Relaxed structures: Be6NiZn

In Be6NiZn, one Be atom in 24 (next to 10 Be, 1 Ni and 3 Zn) was replaced by Al, Fe or Ga. All runs used one cell of 32 atoms, in which the atoms and the lattice relaxed.

Be6NiZn (R-3m), relaxed in HSE06:
{"group": "R-3m", "cell": {"a": 3.68, "c": 18.22}, "sites": [["Be", "6c", 0, 0, 0.1279], ["Be", "6c", 0, 0, 0.2463], ["Be", "6c", 0, 0, 0.3802], ["Ni", "3b", 0, 0, 0.5], ["Zn", "3a", 0, 0, 0]]}

Al substituting for Be (next to 10 Be, 1 Ni and 3 Zn) in Be6NiZn (R-3m), 1 in 24, relaxed in r2SCAN:
{"group": "R3m", "cell": {"a": 7.408, "c": 18.451}, "sites": [["Al", "3a", 0, 0, 0.1271], ["Be", "3a", 0, 0, 0.2602], ["Be", "3a", 0, 0, 0.3746], ["Be", "3a", 0, 0, 0.6287], ["Be", "3a", 0, 0, 0.7473], ["Be", "3a", 0, 0, 0.89], ["Be", "9b", 0.004, 0.502, 0.2537], ["Be", "9b", 0.0045, 0.5022, 0.878], ["Be", "9b", 0.0052, 0.5026, 0.6262], ["Be", "9b", 0.0055, 0.5027, 0.3726], ["Be", "9b", 0.0057, 0.5028, 0.1168], ["Be", "9b", 0.1714, 0.3429, 0.0756], ["Ni", "3a", 0, 0, 0.0041], ["Ni", "9b", 0.0043, 0.5022, 0.9979], ["Zn", "3a", 0, 0, 0.5013], ["Zn", "9b", 0.0259, 0.513, 0.5014]]}

Al substituting for Be (next to 10 Be, 1 Ni and 3 Zn) in Be6NiZn (R-3m), 1 in 24, relaxed in PBEsol:
{"group": "R3m", "cell": {"a": 7.379, "c": 18.457}, "sites": [["Al", "3a", 0, 0, 0.1293], ["Be", "3a", 0, 0, 0.2616], ["Be", "3a", 0, 0, 0.3756], ["Be", "3a", 0, 0, 0.6288], ["Be", "3a", 0, 0, 0.7472], ["Be", "3a", 0, 0, 0.8935], ["Be", "9b", 0.0052, 0.5026, 0.2535], ["Be", "9b", 0.0053, 0.5027, 0.8777], ["Be", "9b", 0.007, 0.5035, 0.1156], ["Be", "9b", 0.0071, 0.5035, 0.3726], ["Be", "9b", 0.0075, 0.5038, 0.6257], ["Be", "9b", 0.1707, 0.3414, 0.0748], ["Ni", "3a", 0, 0, 0.0068], ["Ni", "9b", 0.0055, 0.5028, 0.9972], ["Zn", "3a", 0, 0, 0.5016], ["Zn", "9b", 0.0306, 0.5153, 0.5013]]}

Al substituting for Be (next to 10 Be, 1 Ni and 3 Zn) in Be6NiZn (R-3m), 1 in 24, relaxed in r2SCAN+rVV10:
{"group": "R3m", "cell": {"a": 7.4, "c": 18.417}, "sites": [["Al", "3a", 0, 0, 0.1268], ["Be", "3a", 0, 0, 0.2601], ["Be", "3a", 0, 0, 0.3746], ["Be", "3a", 0, 0, 0.6288], ["Be", "3a", 0, 0, 0.7473], ["Be", "3a", 0, 0, 0.8894], ["Be", "9b", 0.0039, 0.502, 0.2537], ["Be", "9b", 0.0044, 0.5022, 0.878], ["Be", "9b", 0.005, 0.5025, 0.6263], ["Be", "9b", 0.0053, 0.5027, 0.3726], ["Be", "9b", 0.0056, 0.5028, 0.1171], ["Be", "9b", 0.1715, 0.343, 0.0757], ["Ni", "3a", 0, 0, 0.0038], ["Ni", "9b", 0.0042, 0.5021, 0.998], ["Zn", "3a", 0, 0, 0.5013], ["Zn", "9b", 0.0254, 0.5127, 0.5014]]}

Al substituting for Be (next to 10 Be, 1 Ni and 3 Zn) in Be6NiZn (R-3m), 1 in 24, relaxed in HSE06:
{"group": "R3m", "cell": {"a": 7.39, "c": 18.692}, "sites": [["Al", "3a", 0, 0, 0.3671], ["Be", "3a", 0, 0, 0.1262], ["Be", "3a", 0, 0, 0.2389], ["Be", "3a", 0, 0, 0.5968], ["Be", "3a", 0, 0, 0.7573], ["Be", "3a", 0, 0, 0.8747], ["Be", "9b", 0.007, 0.5035, 0.7576], ["Be", "9b", 0.169, 0.3379, 0.9554], ["Be", "9b", 0.169, 0.338, 0.5793], ["Be", "9b", 0.1694, 0.3387, 0.7222], ["Be", "9b", 0.1705, 0.3409, 0.4601], ["Be", "9b", 0.1718, 0.3437, 0.2064], ["Ni", "3a", 0, 0, 0.4865], ["Ni", "9b", 0.1687, 0.3373, 0.8382], ["Zn", "3a", 0, 0, 0.0017], ["Zn", "9b", 0.1873, 0.3746, 0.3311]]}

Fe substituting for Be (next to 10 Be, 1 Ni and 3 Zn) in Be6NiZn (R-3m), 1 in 24, spin-polarized, relaxed in r2SCAN:
{"group": "R3m", "cell": {"a": 7.396, "c": 18.267}, "sites": [["Be", "3a", 0, 0, 0.2549], ["Be", "3a", 0, 0, 0.3729], ["Be", "3a", 0, 0, 0.6283], ["Be", "3a", 0, 0, 0.7462], ["Be", "3a", 0, 0, 0.8788], ["Be", "9b", 0.0012, 0.5006, 0.2536], ["Be", "9b", 0.0027, 0.5014, 0.1198], ["Be", "9b", 0.0064, 0.5032, 0.878], ["Be", "9b", 0.1667, 0.3334, 0.9613], ["Be", "9b", 0.1668, 0.3335, 0.0795], ["Be", "9b", 0.1685, 0.337, 0.7065], ["Fe", "3a", 0, 0, 0.1246], ["Ni", "3a", 0, 0, 0.996], ["Ni", "9b", 0.1673, 0.3346, 0.3329], ["Zn", "3a", 0, 0, 0.5011], ["Zn", "9b", 0.0114, 0.5057, 0.5008]]}

Fe substituting for Be (next to 10 Be, 1 Ni and 3 Zn) in Be6NiZn (R-3m), 1 in 24, spin-polarized, relaxed in PBEsol:
{"group": "R3m", "cell": {"a": 7.367, "c": 18.171}, "sites": [["Be", "3a", 0, 0, 0.128], ["Be", "3a", 0, 0, 0.2458], ["Be", "3a", 0, 0, 0.3778], ["Be", "3a", 0, 0, 0.7545], ["Be", "3a", 0, 0, 0.8728], ["Be", "9b", 0.0013, 0.5007, 0.7536], ["Be", "9b", 0.002, 0.501, 0.2469], ["Be", "9b", 0.0027, 0.5013, 0.6201], ["Be", "9b", 0.0079, 0.5039, 0.3772], ["Be", "9b", 0.1669, 0.3338, 0.4617], ["Be", "9b", 0.1698, 0.3395, 0.207], ["Fe", "3a", 0, 0, 0.6252], ["Ni", "3a", 0, 0, 0.4953], ["Ni", "9b", 0.1678, 0.3356, 0.8328], ["Zn", "3a", 0, 0, 0.001], ["Zn", "9b", 0.011, 0.5055, 0.0007]]}

Fe substituting for Be (next to 10 Be, 1 Ni and 3 Zn) in Be6NiZn (R-3m), 1 in 24, spin-polarized, relaxed in r2SCAN+rVV10:
{"group": "R3m", "cell": {"a": 7.385, "c": 18.235}, "sites": [["Be", "3a", 0, 0, 0.2548], ["Be", "3a", 0, 0, 0.3728], ["Be", "3a", 0, 0, 0.6283], ["Be", "3a", 0, 0, 0.7462], ["Be", "3a", 0, 0, 0.8787], ["Be", "9b", 0.0012, 0.5006, 0.2536], ["Be", "9b", 0.0026, 0.5013, 0.12], ["Be", "9b", 0.0063, 0.5031, 0.8779], ["Be", "9b", 0.1667, 0.3334, 0.9613], ["Be", "9b", 0.1669, 0.3337, 0.0795], ["Be", "9b", 0.1685, 0.3369, 0.7066], ["Fe", "3a", 0, 0, 0.1246], ["Ni", "3a", 0, 0, 0.9961], ["Ni", "9b", 0.1673, 0.3346, 0.3329], ["Zn", "3a", 0, 0, 0.5011], ["Zn", "9b", 0.0112, 0.5056, 0.5008]]}

Fe substituting for Be (next to 10 Be, 1 Ni and 3 Zn) in Be6NiZn (R-3m), 1 in 24, spin-polarized, relaxed in HSE06:
{"group": "R3m", "cell": {"a": 7.401, "c": 18.405}, "sites": [["Be", "3a", 0, 0, 0.1218], ["Be", "3a", 0, 0, 0.2546], ["Be", "3a", 0, 0, 0.3715], ["Be", "3a", 0, 0, 0.6263], ["Be", "3a", 0, 0, 0.7428], ["Be", "9b", 0.0007, 0.5004, 0.3718], ["Be", "9b", 0.0027, 0.5014, 0.6278], ["Be", "9b", 0.1667, 0.3334, 0.08], ["Be", "9b", 0.1672, 0.3345, 0.5874], ["Be", "9b", 0.1677, 0.3354, 0.2144], ["Be", "9b", 0.1693, 0.3386, 0.4532], ["Fe", "3a", 0, 0, 0.8767], ["Ni", "3a", 0, 0, 0.0072], ["Ni", "9b", 0.0006, 0.5003, 0.9999], ["Zn", "3a", 0, 0, 0.4983], ["Zn", "9b", 0.1719, 0.3437, 0.8324]]}

Ga substituting for Be (next to 10 Be, 1 Ni and 3 Zn) in Be6NiZn (R-3m), 1 in 24, relaxed in r2SCAN:
{"group": "R3m", "cell": {"a": 7.395, "c": 18.557}, "sites": [["Be", "3a", 0, 0, 0.1242], ["Be", "3a", 0, 0, 0.2377], ["Be", "3a", 0, 0, 0.6013], ["Be", "3a", 0, 0, 0.7545], ["Be", "3a", 0, 0, 0.8725], ["Be", "9b", 0.004, 0.502, 0.7577], ["Be", "9b", 0.1689, 0.3377, 0.9557], ["Be", "9b", 0.1694, 0.3388, 0.5806], ["Be", "9b", 0.1703, 0.3406, 0.7194], ["Be", "9b", 0.1716, 0.3433, 0.2071], ["Be", "9b", 0.1717, 0.3434, 0.4617], ["Ga", "3a", 0, 0, 0.366], ["Ni", "3a", 0, 0, 0.4892], ["Ni", "9b", 0.1698, 0.3396, 0.8372], ["Zn", "3a", 0, 0, 0.9994], ["Zn", "9b", 0.1853, 0.3706, 0.3321]]}

Ga substituting for Be (next to 10 Be, 1 Ni and 3 Zn) in Be6NiZn (R-3m), 1 in 24, relaxed in PBEsol:
{"group": "R3m", "cell": {"a": 7.362, "c": 18.579}, "sites": [["Be", "3a", 0, 0, 0.2634], ["Be", "3a", 0, 0, 0.3764], ["Be", "3a", 0, 0, 0.627], ["Be", "3a", 0, 0, 0.7447], ["Be", "3a", 0, 0, 0.9025], ["Be", "9b", 0.0051, 0.5025, 0.8773], ["Be", "9b", 0.0063, 0.5031, 0.2523], ["Be", "9b", 0.0077, 0.5039, 0.1125], ["Be", "9b", 0.0112, 0.5056, 0.3717], ["Be", "9b", 0.0125, 0.5062, 0.6262], ["Be", "9b", 0.1679, 0.3358, 0.0753], ["Ga", "3a", 0, 0, 0.1366], ["Ni", "3a", 0, 0, 0.0139], ["Ni", "9b", 0.0071, 0.5035, 0.9952], ["Zn", "3a", 0, 0, 0.5003], ["Zn", "9b", 0.0429, 0.5215, 0.5013]]}

Ga substituting for Be (next to 10 Be, 1 Ni and 3 Zn) in Be6NiZn (R-3m), 1 in 24, relaxed in r2SCAN+rVV10:
{"group": "R3m", "cell": {"a": 7.386, "c": 18.504}, "sites": [["Be", "3a", 0, 0, 0.1028], ["Be", "3a", 0, 0, 0.254], ["Be", "3a", 0, 0, 0.3723], ["Be", "3a", 0, 0, 0.6243], ["Be", "3a", 0, 0, 0.738], ["Be", "9b", 0.0044, 0.5022, 0.2576], ["Be", "9b", 0.1688, 0.3375, 0.4557], ["Be", "9b", 0.1693, 0.3387, 0.0806], ["Be", "9b", 0.1703, 0.3405, 0.2189], ["Be", "9b", 0.1713, 0.3426, 0.7071], ["Be", "9b", 0.1716, 0.3431, 0.9617], ["Ga", "3a", 0, 0, 0.8668], ["Ni", "3a", 0, 0, 0.9903], ["Ni", "9b", 0.1698, 0.3396, 0.337], ["Zn", "3a", 0, 0, 0.4993], ["Zn", "9b", 0.1844, 0.3688, 0.8322]]}

Ga substituting for Be (next to 10 Be, 1 Ni and 3 Zn) in Be6NiZn (R-3m), 1 in 24, relaxed in HSE06:
{"group": "R3m", "cell": {"a": 7.37, "c": 18.86}, "sites": [["Be", "3a", 0, 0, 0.0891], ["Be", "3a", 0, 0, 0.26], ["Be", "3a", 0, 0, 0.3767], ["Be", "3a", 0, 0, 0.6258], ["Be", "3a", 0, 0, 0.7372], ["Be", "9b", 0.0023, 0.5012, 0.257], ["Be", "9b", 0.1686, 0.3372, 0.4554], ["Be", "9b", 0.169, 0.3379, 0.0799], ["Be", "9b", 0.1692, 0.3384, 0.2255], ["Be", "9b", 0.1717, 0.3434, 0.961], ["Be", "9b", 0.1739, 0.3477, 0.7057], ["Ga", "3a", 0, 0, 0.8605], ["Ni", "3a", 0, 0, 0.9806], ["Ni", "9b", 0.1691, 0.3382, 0.3401], ["Zn", "3a", 0, 0, 0.5032], ["Zn", "9b", 0.1938, 0.3877, 0.831]]}
